Relaxed structures: GaAl5P3As3

In GaAl5P3As3, every Al atom was replaced by B or In. Each began in the structure of GaAl5P3As3, and the atoms and the lattice relaxed within its symmetry.

GaAl5P3As3 (P3m1), relaxed in r2SCAN (VASP):
{"group": "P3m1", "cell": {"a": 3.931, "c": 19.397}, "sites": [["Al", "1b", "1/3", "2/3", 0.3358], ["Al", "1b", "1/3", "2/3", 0.66], ["Al", "1c", "2/3", "1/3", 0.1736], ["Al", "1c", "2/3", "1/3", 0.498], ["Al", "1c", "2/3", "1/3", 0.8313], ["As", "1b", "1/3", "2/3", 0.1295], ["As", "1b", "1/3", "2/3", 0.787], ["As", "1c", "2/3", "1/3", 0.9583], ["Ga", "1b", "1/3", "2/3", 0.0029], ["P", "1b", "1/3", "2/3", 0.4585], ["P", "1c", "2/3", "1/3", 0.2963], ["P", "1c", "2/3", "1/3", 0.6208]]}

GaAl5P3As3 (P3m1), relaxed in PBEsol (VASP):
{"group": "P3m1", "cell": {"a": 3.932, "c": 19.382}, "sites": [["Al", "1b", "1/3", "2/3", 0.3358], ["Al", "1b", "1/3", "2/3", 0.6596], ["Al", "1c", "2/3", "1/3", 0.1739], ["Al", "1c", "2/3", "1/3", 0.4978], ["Al", "1c", "2/3", "1/3", 0.8313], ["As", "1b", "1/3", "2/3", 0.1294], ["As", "1b", "1/3", "2/3", 0.7867], ["As", "1c", "2/3", "1/3", 0.9585], ["Ga", "1b", "1/3", "2/3", 0.003], ["P", "1b", "1/3", "2/3", 0.4586], ["P", "1c", "2/3", "1/3", 0.2966], ["P", "1c", "2/3", "1/3", 0.6207]]}

GaAl5P3As3 (P3m1), relaxed in PBEsol+D3(BJ) (GPAW):
{"group": "P3m1", "cell": {"a": 3.904, "c": 19.249}, "sites": [["Al", "1b", "1/3", "2/3", 0.3359], ["Al", "1b", "1/3", "2/3", 0.6595], ["Al", "1c", "2/3", "1/3", 0.1742], ["Al", "1c", "2/3", "1/3", 0.4979], ["Al", "1c", "2/3", "1/3", 0.831], ["As", "1b", "1/3", "2/3", 0.1298], ["As", "1b", "1/3", "2/3", 0.7865], ["As", "1c", "2/3", "1/3", 0.9579], ["Ga", "1b", "1/3", "2/3", 0.003], ["P", "1b", "1/3", "2/3", 0.4587], ["P", "1c", "2/3", "1/3", 0.2969], ["P", "1c", "2/3", "1/3", 0.6207]]}

GaAl5P3As3 (P3m1), relaxed in rev-vdW-DF2 (CP2K):
{"group": "P3m1", "cell": {"a": 3.962, "c": 19.57}, "sites": [["Al", "1b", "1/3", "2/3", 0.3364], ["Al", "1b", "1/3", "2/3", 0.6593], ["Al", "1c", "2/3", "1/3", 0.1747], ["Al", "1c", "2/3", "1/3", 0.498], ["Al", "1c", "2/3", "1/3", 0.8307], ["As", "1b", "1/3", "2/3", 0.1302], ["As", "1b", "1/3", "2/3", 0.7863], ["As", "1c", "2/3", "1/3", 0.9575], ["Ga", "1b", "1/3", "2/3", 0.0028], ["P", "1b", "1/3", "2/3", 0.4588], ["P", "1c", "2/3", "1/3", 0.2971], ["P", "1c", "2/3", "1/3", 0.6204]]}

GaB5P3As3 (P3m1), relaxed in rev-vdW-DF2 (CP2K):
{"group": "P3m1", "cell": {"a": 3.377, "c": 17.174}, "sites": [["As", "1b", "1/3", "2/3", 0.1508], ["As", "1b", "1/3", "2/3", 0.7737], ["As", "1c", "2/3", "1/3", 0.936], ["B", "1b", "1/3", "2/3", 0.3448], ["B", "1b", "1/3", "2/3", 0.6502], ["B", "1c", "2/3", "1/3", 0.1925], ["B", "1c", "2/3", "1/3", 0.4978], ["B", "1c", "2/3", "1/3", 0.8145], ["Ga", "1b", "1/3", "2/3", 0.0089], ["P", "1b", "1/3", "2/3", 0.4608], ["P", "1c", "2/3", "1/3", 0.3079], ["P", "1c", "2/3", "1/3", 0.6141]]}

GaIn5P3As3 (P3m1), relaxed in PBEsol (VASP):
{"group": "P3m1", "cell": {"a": 4.171, "c": 20.619}, "sites": [["As", "1b", "1/3", "2/3", 0.1217], ["As", "1b", "1/3", "2/3", 0.7905], ["As", "1c", "2/3", "1/3", 0.9658], ["Ga", "1b", "1/3", "2/3", 0.0023], ["In", "1b", "1/3", "2/3", 0.3333], ["In", "1b", "1/3", "2/3", 0.6628], ["In", "1c", "2/3", "1/3", 0.1688], ["In", "1c", "2/3", "1/3", 0.4981], ["In", "1c", "2/3", "1/3", 0.8376], ["P", "1b", "1/3", "2/3", 0.4571], ["P", "1c", "2/3", "1/3", 0.2922], ["P", "1c", "2/3", "1/3", 0.6219]]}

GaIn5P3As3 (P3m1), relaxed in PBEsol+D3(BJ) (GPAW):
{"group": "P3m1", "cell": {"a": 4.125, "c": 20.396}, "sites": [["As", "1b", "1/3", "2/3", 0.1221], ["As", "1b", "1/3", "2/3", 0.7903], ["As", "1c", "2/3", "1/3", 0.9653], ["Ga", "1b", "1/3", "2/3", 0.0022], ["In", "1b", "1/3", "2/3", 0.3334], ["In", "1b", "1/3", "2/3", 0.6628], ["In", "1c", "2/3", "1/3", 0.1689], ["In", "1c", "2/3", "1/3", 0.4981], ["In", "1c", "2/3", "1/3", 0.8373], ["P", "1b", "1/3", "2/3", 0.4571], ["P", "1c", "2/3", "1/3", 0.2924], ["P", "1c", "2/3", "1/3", 0.622]]}

GaIn5P3As3 (P3m1), relaxed in rev-vdW-DF2 (CP2K):
{"group": "P3m1", "cell": {"a": 4.232, "c": 20.958}, "sites": [["As", "1b", "1/3", "2/3", 0.1219], ["As", "1b", "1/3", "2/3", 0.7902], ["As", "1c", "2/3", "1/3", 0.9655], ["Ga", "1b", "1/3", "2/3", 0.0022], ["In", "1b", "1/3", "2/3", 0.3337], ["In", "1b", "1/3", "2/3", 0.6624], ["In", "1c", "2/3", "1/3", 0.1693], ["In", "1c", "2/3", "1/3", 0.4981], ["In", "1c", "2/3", "1/3", 0.8373], ["P", "1b", "1/3", "2/3", 0.4572], ["P", "1c", "2/3", "1/3", 0.2926], ["P", "1c", "2/3", "1/3", 0.6216]]}
